Computed properties of Nb2MoPt (Fm-3m)

Nb2MoPt was modelled from Nb2MoRu (Fm-3m) by replacing Ru by Pt.

Structure relaxed by r2SCAN in our DFT code. Relaxed separately: PBEsol (our DFT code).

Computing times, on virtual CPUs of a shared AMD EPYC server
Method | k-points | One run
r2SCAN (our DFT code) | 11×11×11 | 14 s on 1 CPU
PBEsol (our DFT code) | 11×11×11 | 12 s on 1 CPU
MVS (VASP) | 11×11×11 | not given
MS2 (VASP) | 11×11×11 | not given
HSE06 (our DFT code) | 9×9×9 | 38 s on 6 CPUs
PBEsol+DMFT (w2dynamics) | 16×16×16 | not given
One run is the wall time to compute the 4-atom cell from scratch, at fixed geometry with those k-points, plus any analysis of its bands, orbitals and charges, which differs between methods. DMFT's k-points and times are for primitive cells, which can have fewer atoms, and one run covers its bands and all the iterations of its loop.

The plasma energy is the unscreened one, from the bands' slopes on the Fermi surface, which was sampled on a fine grid of its own, and not on the k-mesh. It is not the plasmon's energy, which is shifted by transitions between bands. Among metals that have been measured, Drude fits to optical data mostly come within 10% of such values for simple and noble metals. They are up to about 40% lower for transition metals and their compounds, and lower still for strongly correlated ones. Spin-orbit coupling can matter with Pt: in tests on metals with 5d elements, it lowered the plasma energy by 5% typically and 17% at most. The product ρλ of resistivity and mean free path follows from the Fermi surface alone, which was sampled on a fine grid of its own, and not on the k-mesh. It assumes one mean free path λ for all electrons, and gives neither ρ nor λ by itself. The smaller it is, the less resistivity a thin film's or wire's surfaces add. As a guide to real films it is rough: among metals that have been measured, fits to resistivity against thickness match it for some, and are larger for most, at times tenfold. Spin-orbit coupling can matter with Pt: in tests on W and Pt, it raised ρλ by 10 to 25%.

The crystal is cubic (Fm-3m). Its primitive cell in JSON:
{"lattice_angstrom": [[0.0, 3.2205, 3.2205], [3.2205, 0.0, 3.2205], [3.2205, 3.2205, 0.0]], "species": ["Nb", "Nb", "Mo", "Pt"], "fractional": [[0.25, 0.25, 0.25], [0.75, 0.75, 0.75], [0.0, 0.0, 0.0], [0.5, 0.5, 0.5]]}

Method | Formation energy (eV/atom) | Volume per atom (Å³) | Drude plasma energy (mean over directions), in eV | Resistivity times mean free path, ρλ (mean over directions), in 10⁻¹⁶ Ω m²
r2SCAN | −0.245 | 16.70 | 5.56 | 6.68
PBEsol | −0.217 | 16.36 | 5.65 | 6.44

It has no band gap in r2SCAN. It has none in HSE06 either. Dynamical mean-field theory (PBEsol+DMFT in w2dynamics; U = 3.2 eV and J = 0.53 eV on Mo d; U = 3 eV and J = 0.48 eV on Nb d) describes the paramagnet at 600 K. Such results depend on U and J. The paramagnet is a Fermi liquid. It has a mass enhancement of 1.1 and no large unscreened d moment.

At 0 K, PBEsol finds an imaginary vibration in a supercell of 256 atoms, which may only come from too few k-points, though PBEsol in the program GPAW finds no imaginary vibration at the zone centre.